CsNi2F7 (Cmmm)

The starting structure is that of KTi2F7 (Cmmm), with Ti replaced by Ni, and K replaced by Cs.

VASP relaxed the atoms and the lattice in PBE+U, with PBE PAW potentials (F, Ni_pv, Cs_sv), a 520 eV cutoff, Gaussian smearing of 0.05 eV, U = 6.2 eV on Ni d and 4×4×3 k-points along the computed cell's own vectors. r2SCAN was run once at that geometry, with no U, from the same starting spins. The spins are collinear and spin–orbit coupling is left out, so no moment has an orbital part. An atom's moment is the part within a sphere round it, so the atoms' moments needn't add up to the cell's. In a test, such moments on V to Ni lay typically 0.2 to 0.4 μB from measured ordered moments. In a test, a search of spin orders like the one below ended with antiparallel spins for three in four known antiferromagnets, and with parallel ones for seven in eight ferromagnets.

Computing times, on virtual CPUs of a shared Intel Xeon server
Method | k-points | Work | Runs | Total CPU time
PBE+U (VASP) | 4×4×3 | 1 cell of 20 atoms, relaxed | 23 | 10 h
r2SCAN (VASP) | 4×4×3 | 1 cell of 20 atoms, fixed geometry | 1 | 86 min
A total includes any relaxation, mostly from another method's geometry, and further runs for band edges, spin states, other properties or references, whose cells and meshes can differ.

A machine-learned potential finds that the relaxed structure, once disturbed, distorts and gains about 89 meV per atom or more. The atoms moved far, or the cell changed much in shape, as it relaxed. So its bonds may not be those of the starting structure. The PBE+U formation energy is against the pure elements, each relaxed by the same method but with no U on Ni. It includes the fitted corrections of Wang et al. (2021) that the Materials Project uses: −0.462 eV for each F and −2.541 eV for each Ni. In a test on known compounds, such values lay typically 0.05 eV per atom from measured enthalpies, and over 0.18 in one case of ten. It doesn't show whether the crystal is stable against other compounds.

The crystal is orthorhombic (Cmmm). Its 20-atom cell in POSCAR format:
CsNi2F7
1.0
-6.3765 0 0
-3.1882 6.4415 0
0 0 -7.6664
F Ni Cs
14 4 2
Direct
0.3658 0.6992 0.75
0.6668 0.6664 0
0.0651 0.3008 0.75
0.5 0 0.75
0.9349 0.6992 0.75
0.3332 0.3336 0
0.6342 0.3008 0.75
0.3658 0.6992 0.25
0.6668 0.6664 0.5
0.0651 0.3008 0.25
0.5 0 0.25
0.9349 0.6992 0.25
0.3332 0.3336 0.5
0.6342 0.3008 0.25
0.651 0.698 0.75
0.349 0.302 0.75
0.651 0.698 0.25
0.349 0.302 0.25
0 0 0
0 0 0.5

Spin moments in μB, in the same order of atoms:
PBE+U: 0.17 0.00 −0.17 0.00 0.17 0.00 −0.17 −0.17 0.00 0.17 0.00 −0.17 0.00 0.17 2.26 −2.26 −2.26 2.26 0.00 0.00
r2SCAN: 0.20 0.00 −0.20 0.00 0.20 0.00 −0.20 −0.20 0.00 0.20 0.00 −0.20 0.00 0.20 2.10 −2.10 −2.10 2.10 0.00 0.00

Net spin moment of the 20-atom cell: PBE+U gives 0.00 μB, r2SCAN gives 0.00 μB
Formation energy: PBE+U gives −2.071 eV/atom
Volume: PBE+U gives 15.74 Å³ per atom

In PBE+U the state given has antiparallel spins that cancel, and a gap at the computed k-points. Its spins started with sizes of 3 μB on Ni. The cell was doubled to hold this order. The crystal was first relaxed from a start with parallel spins, and two other patterns of signs were then tried at that geometry. The lower lay 88 meV per atom of Ni below the first state, so it was relaxed in its turn and is the one given. The first had parallel spins, with a net moment of 11.99 μB for this cell. An order that wasn't tried may lie lower. The same was done from low starting moments on Ni, which ended 4 meV per atom higher, with up to 1.1 μB on Ni. The relaxation kept the symmetry of the atoms and their starting spins. Any distortions of under 0.02 Å were then averaged out.